Relaxed structures: BaLa2MnS5

In BaLa2MnS5, the spins of the Mn atoms were started parallel, alternating in sign from one plane of Mn to the next, or absent. The atoms, the lattice and the sizes of the moments relaxed in each state.

BaLa2MnS5 (I4/mcm), spins ferromagnetic, relaxed in r2SCAN (VASP):
{"group": "I4/mcm", "cell": {"a": 8.017, "c": 13.811}, "sites": [["Ba", "4a", 0, 0, 0.25], ["La", "8h", 0.1626, 0.3374, 0.5], ["Mn", "4b", 0, 0.5, 0.25], ["S", "4c", 0, 0, 0], ["S", "16l", 0.1514, 0.3486, 0.1353]]}

BaLa2MnS5 (I4/mcm), spins ferromagnetic, relaxed in PBEsol (VASP):
{"group": "I4/mcm", "cell": {"a": 7.887, "c": 13.491}, "sites": [["Ba", "4a", 0, 0, 0.25], ["La", "8h", 0.1605, 0.3395, 0.5], ["Mn", "4b", 0, 0.5, 0.25], ["S", "4c", 0, 0, 0], ["S", "16l", 0.1521, 0.3479, 0.1365]]}

BaLa2MnS5 (I4/mcm), spins alternating (101) planes, relaxed in r2SCAN (VASP):
{"group": "I4/mcm", "cell": {"a": 8.017, "c": 13.783}, "sites": [["Ba", "4a", 0, 0, 0.25], ["La", "8h", 0.1626, 0.3374, 0], ["Mn", "4b", 0, 0.5, 0.25], ["S", "4c", 0, 0, 0], ["S", "16l", 0.1514, 0.3486, 0.3646]]}

BaLa2MnS5 (I4/mcm), spins alternating (101) planes, relaxed in PBEsol (VASP):
{"group": "I4/mcm", "cell": {"a": 7.889, "c": 13.405}, "sites": [["Ba", "4a", 0, 0, 0.25], ["La", "8h", 0.1604, 0.3396, 0], ["Mn", "4b", 0, 0.5, 0.25], ["S", "4c", 0, 0, 0], ["S", "16l", 0.152, 0.348, 0.363]]}

BaLa2MnS5 (I4/mcm), no spin, relaxed in r2SCAN (VASP):
{"group": "I4/mcm", "cell": {"a": 7.926, "c": 13.501}, "sites": [["Ba", "4a", 0, 0, 0.25], ["La", "8h", 0.1656, 0.3344, 0.5], ["Mn", "4b", 0, 0.5, 0.25], ["S", "4c", 0, 0, 0], ["S", "16l", 0.1413, 0.3587, 0.139]]}

BaLa2MnS5 (I4/mcm), no spin, relaxed in PBEsol (VASP):
{"group": "I4/mcm", "cell": {"a": 7.786, "c": 13.248}, "sites": [["Ba", "4a", 0, 0, 0.25], ["La", "8h", 0.1649, 0.3351, 0.5], ["Mn", "4b", 0, 0.5, 0.25], ["S", "4c", 0, 0, 0], ["S", "16l", 0.1428, 0.3572, 0.1397]]}
